Relaxed structures: NaBiS2

Hydrostatic pressure was applied to NaBiS2. The atoms and the lattice relaxed at each pressure.

NaBiS2 (P4/mmm), unstable to distortion according to a learned potential, relaxed in r2SCAN (VASP):
{"group": "P4/mmm", "cell": {"a": 4.062, "c": 5.523}, "sites": [["Bi", "1d", 0.5, 0.5, 0.5], ["Na", "1a", 0, 0, 0], ["S", "1b", 0, 0, 0.5], ["S", "1c", 0.5, 0.5, 0]]}

NaBiS2 (P4/mmm), unstable to distortion according to a learned potential, relaxed in PW91 (GPAW):
{"group": "P4/mmm", "cell": {"a": 4.093, "c": 5.553}, "sites": [["Bi", "1d", 0.5, 0.5, 0.5], ["Na", "1a", 0, 0, 0], ["S", "1b", 0, 0, 0.5], ["S", "1c", 0.5, 0.5, 0]]}

NaBiS2 (P4/mmm), unstable to distortion according to a learned potential, relaxed in r2SCAN+D3(BJ) (VASP):
{"group": "P4/mmm", "cell": {"a": 4.033, "c": 5.501}, "sites": [["Bi", "1d", 0.5, 0.5, 0.5], ["Na", "1a", 0, 0, 0], ["S", "1b", 0, 0, 0.5], ["S", "1c", 0.5, 0.5, 0]]}

NaBiS2 (P4/mmm), at 1 GPa, relaxed in r2SCAN (VASP):
{"group": "P4/mmm", "cell": {"a": 4.039, "c": 5.501}, "sites": [["Bi", "1d", 0.5, 0.5, 0.5], ["Na", "1a", 0, 0, 0], ["S", "1b", 0, 0, 0.5], ["S", "1c", 0.5, 0.5, 0]]}

NaBiS2 (P4/mmm), at 1 GPa, relaxed in PBEsol (VASP):
{"group": "P4/mmm", "cell": {"a": 4.012, "c": 5.474}, "sites": [["Bi", "1d", 0.5, 0.5, 0.5], ["Na", "1a", 0, 0, 0], ["S", "1b", 0, 0, 0.5], ["S", "1c", 0.5, 0.5, 0]]}

NaBiS2 (P4/mmm), at 1 GPa, relaxed in PW91 (GPAW):
{"group": "P4/mmm", "cell": {"a": 4.067, "c": 5.529}, "sites": [["Bi", "1d", 0.5, 0.5, 0.5], ["Na", "1a", 0, 0, 0], ["S", "1b", 0, 0, 0.5], ["S", "1c", 0.5, 0.5, 0]]}

NaBiS2 (P4/mmm), at 1 GPa, relaxed in LDA (CP2K):
{"group": "P4/mmm", "cell": {"a": 3.991, "c": 5.445}, "sites": [["Bi", "1d", 0.5, 0.5, 0.5], ["Na", "1a", 0, 0, 0], ["S", "1b", 0, 0, 0.5], ["S", "1c", 0.5, 0.5, 0]]}

NaBiS2 (P4/mmm), at 2 GPa, relaxed in r2SCAN (VASP):
{"group": "P4/mmm", "cell": {"a": 4.017, "c": 5.48}, "sites": [["Bi", "1d", 0.5, 0.5, 0.5], ["Na", "1a", 0, 0, 0], ["S", "1b", 0, 0, 0.5], ["S", "1c", 0.5, 0.5, 0]]}

NaBiS2 (P4/mmm), at 2 GPa, relaxed in PBEsol (VASP):
{"group": "P4/mmm", "cell": {"a": 3.99, "c": 5.453}, "sites": [["Bi", "1d", 0.5, 0.5, 0.5], ["Na", "1a", 0, 0, 0], ["S", "1b", 0, 0, 0.5], ["S", "1c", 0.5, 0.5, 0]]}

NaBiS2 (P4/mmm), at 2 GPa, relaxed in PW91 (GPAW):
{"group": "P4/mmm", "cell": {"a": 4.043, "c": 5.506}, "sites": [["Bi", "1d", 0.5, 0.5, 0.5], ["Na", "1a", 0, 0, 0], ["S", "1b", 0, 0, 0.5], ["S", "1c", 0.5, 0.5, 0]]}

NaBiS2 (P4/mmm), at 2 GPa, relaxed in LDA (CP2K):
{"group": "P4/mmm", "cell": {"a": 3.971, "c": 5.425}, "sites": [["Bi", "1d", 0.5, 0.5, 0.5], ["Na", "1a", 0, 0, 0], ["S", "1b", 0, 0, 0.5], ["S", "1c", 0.5, 0.5, 0]]}

NaBiS2 (P4/mmm), at 3 GPa, relaxed in r2SCAN (VASP):
{"group": "P4/mmm", "cell": {"a": 3.997, "c": 5.46}, "sites": [["Bi", "1d", 0.5, 0.5, 0.5], ["Na", "1a", 0, 0, 0], ["S", "1b", 0, 0, 0.5], ["S", "1c", 0.5, 0.5, 0]]}

NaBiS2 (P4/mmm), at 3 GPa, relaxed in PBEsol (VASP):
{"group": "P4/mmm", "cell": {"a": 3.97, "c": 5.434}, "sites": [["Bi", "1d", 0.5, 0.5, 0.5], ["Na", "1a", 0, 0, 0], ["S", "1b", 0, 0, 0.5], ["S", "1c", 0.5, 0.5, 0]]}

NaBiS2 (P4/mmm), at 3 GPa, relaxed in PW91 (GPAW):
{"group": "P4/mmm", "cell": {"a": 4.021, "c": 5.485}, "sites": [["Bi", "1d", 0.5, 0.5, 0.5], ["Na", "1a", 0, 0, 0], ["S", "1b", 0, 0, 0.5], ["S", "1c", 0.5, 0.5, 0]]}

NaBiS2 (P4/mmm), at 3 GPa, relaxed in LDA (CP2K):
{"group": "P4/mmm", "cell": {"a": 3.952, "c": 5.406}, "sites": [["Bi", "1d", 0.5, 0.5, 0.5], ["Na", "1a", 0, 0, 0], ["S", "1b", 0, 0, 0.5], ["S", "1c", 0.5, 0.5, 0]]}

NaBiS2 (P4/mmm), at 4 GPa, relaxed in r2SCAN (VASP):
{"group": "P4/mmm", "cell": {"a": 3.978, "c": 5.443}, "sites": [["Bi", "1d", 0.5, 0.5, 0.5], ["Na", "1a", 0, 0, 0], ["S", "1b", 0, 0, 0.5], ["S", "1c", 0.5, 0.5, 0]]}

NaBiS2 (P4/mmm), at 4 GPa, relaxed in PBEsol (VASP):
{"group": "P4/mmm", "cell": {"a": 3.952, "c": 5.414}, "sites": [["Bi", "1d", 0.5, 0.5, 0.5], ["Na", "1a", 0, 0, 0], ["S", "1b", 0, 0, 0.5], ["S", "1c", 0.5, 0.5, 0]]}

NaBiS2 (P4/mmm), at 4 GPa, relaxed in PW91 (GPAW):
{"group": "P4/mmm", "cell": {"a": 4.0, "c": 5.465}, "sites": [["Bi", "1d", 0.5, 0.5, 0.5], ["Na", "1a", 0, 0, 0], ["S", "1b", 0, 0, 0.5], ["S", "1c", 0.5, 0.5, 0]]}

NaBiS2 (P4/mmm), at 4 GPa, relaxed in r2SCAN+D3(BJ) (VASP):
{"group": "P4/mmm", "cell": {"a": 3.954, "c": 5.419}, "sites": [["Bi", "1d", 0.5, 0.5, 0.5], ["Na", "1a", 0, 0, 0], ["S", "1b", 0, 0, 0.5], ["S", "1c", 0.5, 0.5, 0]]}

NaBiS2 (P4/mmm), at 4 GPa, relaxed in LDA (CP2K):
{"group": "P4/mmm", "cell": {"a": 3.934, "c": 5.388}, "sites": [["Bi", "1d", 0.5, 0.5, 0.5], ["Na", "1a", 0, 0, 0], ["S", "1b", 0, 0, 0.5], ["S", "1c", 0.5, 0.5, 0]]}
